Relaxed structures: NbZrSi2O8

A uniaxial stress strained NbZrSi2O8 along [001]. Positive strain is tensile. The atoms and the rest of the lattice relaxed, so that the only stress is the imposed one.

NbZrSi2O8 (I-4m2), +1.2% uniaxial strain along [001], relaxed in PBEsol (Quantum ESPRESSO):
{"group": "I-4m2", "cell": {"a": 6.571, "c": 5.989}, "sites": [["Nb", "2c", 0, 0.5, 0.25], ["O", "8i", 0, 0.1848, 0.3172], ["O", "8i", 0, 0.3191, 0.9371], ["Si", "2b", 0, 0, 0.5], ["Si", "2d", 0, 0.5, 0.75], ["Zr", "2a", 0, 0, 0]]}

NbZrSi2O8 (I-4m2), +2.4% uniaxial strain along [001], relaxed in PBEsol (Quantum ESPRESSO):
{"group": "I-4m2", "cell": {"a": 6.545, "c": 6.06}, "sites": [["Nb", "2c", 0, 0.5, 0.25], ["O", "8i", 0, 0.185, 0.3178], ["O", "8i", 0, 0.3188, 0.9363], ["Si", "2b", 0, 0, 0.5], ["Si", "2d", 0, 0.5, 0.75], ["Zr", "2a", 0, 0, 0]]}

NbZrSi2O8 (I-4m2), +3.6% uniaxial strain along [001], relaxed in PBEsol (Quantum ESPRESSO):
{"group": "I-4m2", "cell": {"a": 6.519, "c": 6.131}, "sites": [["Nb", "2c", 0, 0.5, 0.25], ["O", "8i", 0, 0.1854, 0.3186], ["O", "8i", 0, 0.3184, 0.9353], ["Si", "2b", 0, 0, 0.5], ["Si", "2d", 0, 0.5, 0.75], ["Zr", "2a", 0, 0, 0]]}

NbZrSi2O8 (I-4m2), +3.6% uniaxial strain along [001], other dimensions held, relaxed in PBEsol (Quantum ESPRESSO):
{"group": "I-4m2", "cell": {"a": 6.597, "c": 6.131}, "sites": [["Nb", "2c", 0, 0.5, 0.25], ["O", "8i", 0, 0.1842, 0.3179], ["O", "8i", 0, 0.3194, 0.936], ["Si", "2b", 0, 0, 0.5], ["Si", "2d", 0, 0.5, 0.75], ["Zr", "2a", 0, 0, 0]]}
